TlMgRhI6 (P312)

TlMgRhI6 was built from TlCdRhCl6 (P312) by replacing Cl by I, then replacing Cd by Mg.

How was it computed?
We optimised the atoms and lattice with plane-wave HSE06 in our DFT code, keeping the symmetry. For comparison we relaxed it with r2SCAN (our DFT code) and r2SCAN+D3(BJ)-ATM+SOC (our DFT code).

Computing times, on virtual CPUs of a shared AMD EPYC server
Method | k-points | One run
HSE06 (our DFT code) | 5×5×4 | 85 s on 6 CPUs
r2SCAN (our DFT code) | 5×5×4 | 1.7 min on 1 CPU
r2SCAN-L (VASP) | 5×5×4 | not given
r2SCAN+D3(BJ)-ATM+SOC (our DFT code) | 5×5×4 | 95 s on 2 CPUs
revPBE0 (our DFT code) | 2×2×2 | 73 s on 1 CPU
PBEsol+DMFT (w2dynamics) | 6×6×4 | not given
One run is the wall time to compute the 9-atom cell from scratch, at fixed geometry with those k-points, plus any analysis of its bands, orbitals and charges, which differs between methods. Semilocal runs correct the energies, forces and stresses of revPBE0 (our DFT code) for a coarse k-mesh, and a single run's time leaves them out. DMFT's k-points and times are for primitive cells, which can have fewer atoms, and one run covers its bands and all the iterations of its loop.

The formation energy's elemental references include the I2 molecule.

Where are the atoms?
The crystal is trigonal (P312). Its primitive cell in POSCAR format:
TlMgRhI6
1.0
3.6347 0 6.2954
-7.2693 0 0
0 -7.741 0
I Rh Mg Tl
6 1 1 1
Direct
0.3785 0.0231 0.7018
0.9769 0.3554 0.7018
0.6446 0.6215 0.7018
0.9769 0.6215 0.2982
0.6446 0.0231 0.2982
0.3785 0.3554 0.2982
0.6667 0.3333 0.5
0.3333 0.6667 0.5
0 0 0

Mg has 6 I at 2.90 Å; Tl has 6 I at 3.53 Å; Rh has 6 I at 2.68 Å.

What does the calculation predict?
Property | HSE06 | r2SCAN | r2SCAN+D3(BJ)-ATM+SOC
Band gap (eV) | 2.15 | 1.36 | 1.10
Formation energy (eV/atom) | −0.823 | −0.846 | −0.886
Volume per atom (Å³) | 39.36 | 38.71 | 37.41
Harmonic-mean electron mass (m_e) | n/a | 0.842 | n/a
Harmonic-mean hole mass (m_e) | n/a | 2.68 | n/a

In HSE06 the gap is indirect. revPBE0 typically makes a semiconductor's gap 0.6 eV too wide. The hybrid revPBE0 in our DFT code disagrees on the band gap, giving 2.91 eV. Dynamical mean-field theory (PBEsol+DMFT in w2dynamics; U = 4.5 eV and J = 0.67 eV on Rh d; a static U of 3 eV on I p) describes the paramagnet at 600 K. Such results depend on U and J, and a gap is typically 0.6 eV off. The paramagnet is an insulator, whose states are 31% Rh d just below the gap and 38% just above. It has a gap of about 1.6 eV and no large unscreened d moment.

What is known of its stability?
At 0 K, HSE06 finds no imaginary vibration at the zone centre, though PBEsol in our DFT code finds a vibration that is very soft or unstable.